Relaxed structures: BiSbSe2Te

A uniaxial stress strained BiSbSe2Te along [1-100]. Positive strain is tensile. Indices refer to the conventional cell of the ordered crystal (R3m). The atoms and the rest of the lattice relaxed, so that the only stress is the imposed one.

BiSbSe2Te (R3m), -2% uniaxial strain along [1-100], relaxed in PBE+D3(BJ) (VASP):
{"group": "Cm", "cell": {"a": 7.063, "b": 4.184, "c": 9.932, "beta": 102.94}, "sites": [["Bi", "2a", 0.0986, 0.5, 0.7951], ["Sb", "2a", 0.3939, 0, 0.1802], ["Se", "2a", 0.2783, 0.5, 0.3368], ["Se", "2a", 0.4986, 0.5, 0.9967], ["Te", "2a", 0.2014, 0, 0.6039]]}

BiSbSe2Te (R3m), -1% uniaxial strain along [1-100], relaxed in PBE+D3(BJ) (VASP):
{"group": "Cm", "cell": {"a": 7.135, "b": 4.172, "c": 9.919, "beta": 103.5}, "sites": [["Bi", "2a", 0.0985, 0.5, 0.795], ["Sb", "2a", 0.3937, 0, 0.1803], ["Se", "2a", 0.2786, 0.5, 0.3368], ["Se", "2a", 0.4987, 0.5, 0.9968], ["Te", "2a", 0.2013, 0, 0.6038]]}

BiSbSe2Te (R3m), +1% uniaxial strain along [1-100], relaxed in PBE+D3(BJ) (VASP):
{"group": "Cm", "cell": {"a": 7.279, "b": 4.151, "c": 9.883, "beta": 104.56}, "sites": [["Bi", "2a", 0.4019, 0, 0.2051], ["Sb", "2a", 0.1068, 0.5, 0.8194], ["Se", "2a", 0.0008, 0, 0.0032], ["Se", "2a", 0.2208, 0, 0.6632], ["Te", "2a", 0.2988, 0.5, 0.3964]]}

BiSbSe2Te (R3m), +2% uniaxial strain along [1-100], relaxed in PBE+D3(BJ) (VASP):
{"group": "Cm", "cell": {"a": 7.351, "b": 4.142, "c": 9.863, "beta": 105.07}, "sites": [["Bi", "2a", 0.4021, 0, 0.2052], ["Sb", "2a", 0.1073, 0.5, 0.8193], ["Se", "2a", 0.0005, 0, 0.0031], ["Se", "2a", 0.2205, 0, 0.6632], ["Te", "2a", 0.2988, 0.5, 0.3965]]}

BiSbSe2Te (R3m), +2% uniaxial strain along [1-100], other dimensions held, relaxed in PBE+D3(BJ) (VASP):
{"group": "Cm", "cell": {"a": 7.351, "b": 4.161, "c": 9.913, "beta": 104.31}, "sites": [["Bi", "2a", 0.4003, 0, 0.2041], ["Sb", "2a", 0.1091, 0.5, 0.8203], ["Se", "2a", 0.0008, 0, 0.0034], ["Se", "2a", 0.2244, 0, 0.6656], ["Te", "2a", 0.2946, 0.5, 0.3939]]}
